Relaxed structures: In2Ga2Se3Te

Sheets with different numbers of (001) layers were taken from layered In2Ga2Se3Te, stacked as in the bulk. Indices refer to the conventional cell of the ordered crystal (Pm). Each sheet stands free in vacuum, and its atoms and in-plane lattice relaxed.

A sheet of In2Ga2Se3Te (Pm), 1 layer, relaxed in PBE+D3(BJ) (GPAW):
8
Lattice="3.9517 0 0 0 6.8574 0 0 0 18.2885" pbc="T T F"
Se 0 0.036 6.493
Se 1.976 3.364 6.521
Ga 0 2.252 7.614
In 1.976 5.711 7.837
In 0 2.26 10.227
Ga 1.976 5.714 10.463
Se 0 6.811 11.547
Te 1.976 3.452 11.831

A sheet of In2Ga2Se3Te (Pm), 2 layers, relaxed in PBE+D3(BJ) (GPAW):
16
Lattice="3.9527 0 0 0 6.8614 0 0 0 26.5559" pbc="T T F"
Se 0 0.026 6.46
Se 1.976 3.366 6.514
Ga 0 2.237 7.588
In 1.976 5.722 7.82
In 0 2.231 10.197
Ga 1.976 5.723 10.448
Se 0 6.805 11.552
Te 1.976 3.443 11.776
Se 0 2.3 14.795
Se 1.976 5.657 14.805
Ga 0 4.533 15.888
In 1.976 1.128 16.141
In 0 4.54 18.504
Ga 1.976 1.134 18.763
Se 0 2.238 19.837
Te 1.976 5.725 20.114
